Relaxed structures: ZnTe

In ZnTe, one Zn atom in 16 was replaced by Ti or V. All runs used one cell of 32 atoms, in which the atoms and the lattice relaxed.

V substituting for Zn in ZnTe (F-43m), 1 in 16, spin-polarized, relaxed in r2SCAN:
{"group": "R3m", "cell": {"a": 17.357, "c": 10.581}, "sites": [["Te", "3a", 0, 0, 0.8314], ["Te", "9b", 0.0862, 0.1724, 0.4998], ["Te", "9b", 0.1663, 0.0831, 0.1674], ["Te", "9b", 0.167, 0.3341, 0.1665], ["Te", "18c", 0.0008, 0.2497, 0.834], ["V", "3a", 0, 0, 0.5742], ["Zn", "9b", 0.0839, 0.1678, 0.2491], ["Zn", "9b", 0.1658, 0.0829, 0.917], ["Zn", "9b", 0.1669, 0.3338, 0.9163], ["Zn", "18c", 0.0813, 0.4146, 0.2506]]}

V substituting for Zn in ZnTe (F-43m), 1 in 16, spin-polarized, relaxed in PBEsol:
{"group": "R3m", "cell": {"a": 17.209, "c": 10.488}, "sites": [["Te", "3a", 0, 0, 0.8291], ["Te", "9b", 0.0852, 0.1705, 0.5009], ["Te", "9b", 0.1663, 0.0831, 0.1672], ["Te", "9b", 0.1669, 0.3338, 0.1667], ["Te", "18c", 0.0006, 0.2497, 0.8339], ["V", "3a", 0, 0, 0.5753], ["Zn", "9b", 0.0837, 0.1674, 0.2496], ["Zn", "9b", 0.1658, 0.0829, 0.9166], ["Zn", "9b", 0.1669, 0.3337, 0.9162], ["Zn", "18c", 0.0817, 0.4149, 0.2504]]}
